Relaxed structures: PbO

In PbO, one Pb atom in 16 was replaced by Ti or Cd. All runs used one cell of 32 atoms, in which the atoms and the lattice relaxed.

Ti substituting for Pb in PbO (P4/nmm), 1 in 16, relaxed in r2SCAN+rVV10:
{"group": "I4mm", "cell": {"a": 11.229, "c": 9.896}, "sites": [["O", "8c", 0.1187, 0.1187, 0.1219], ["O", "8c", 0.1254, 0.1254, 0.6186], ["O", "16e", 0.1252, 0.3727, 0.1233], ["Pb", "2a", 0, 0, 0.4981], ["Pb", "4b", 0, 0.5, 0.0048], ["Pb", "8c", 0.2479, 0.2479, 0.002], ["Pb", "8d", 0, 0.2423, 0.7451], ["Pb", "8d", 0, 0.2556, 0.2449], ["Ti", "2a", 0, 0, 0.0759]]}

Ti substituting for Pb in PbO (P4/nmm), 1 in 16, relaxed in rVV10:
{"group": "I4mm", "cell": {"a": 11.517, "c": 9.852}, "sites": [["O", "8c", 0.117, 0.117, 0.1216], ["O", "8c", 0.1256, 0.1256, 0.617], ["O", "16e", 0.1252, 0.3725, 0.1239], ["Pb", "2a", 0, 0, 0.4949], ["Pb", "4b", 0, 0.5, 0.0035], ["Pb", "8c", 0.2476, 0.2476, 0.0005], ["Pb", "8d", 0, 0.2417, 0.7462], ["Pb", "8d", 0, 0.2558, 0.247], ["Ti", "2a", 0, 0, 0.078]]}

Cd substituting for Pb in PbO (P4/nmm), 1 in 16, relaxed in r2SCAN+rVV10:
{"group": "I4mm", "cell": {"a": 11.302, "c": 9.878}, "sites": [["Cd", "2a", 0, 0, 0.0517], ["O", "8c", 0.1246, 0.1246, 0.621], ["O", "8c", 0.1289, 0.1289, 0.1273], ["O", "16e", 0.1234, 0.3745, 0.6236], ["Pb", "2a", 0, 0, 0.5012], ["Pb", "4b", 0, 0.5, 0.0041], ["Pb", "8c", 0.2497, 0.2497, 0.0039], ["Pb", "8d", 0, 0.2484, 0.7417], ["Pb", "8d", 0, 0.2531, 0.2435]]}

Cd substituting for Pb in PbO (P4/nmm), 1 in 16, relaxed in rVV10:
{"group": "I4mm", "cell": {"a": 11.595, "c": 9.84}, "sites": [["Cd", "2a", 0, 0, 0.0518], ["O", "8c", 0.1247, 0.1247, 0.622], ["O", "8c", 0.1283, 0.1283, 0.1267], ["O", "16e", 0.1237, 0.3746, 0.6232], ["Pb", "2a", 0, 0, 0.501], ["Pb", "4b", 0, 0.5, 0.0023], ["Pb", "8c", 0.2499, 0.2499, 0.0024], ["Pb", "8d", 0, 0.2487, 0.7437], ["Pb", "8d", 0, 0.2531, 0.2444]]}
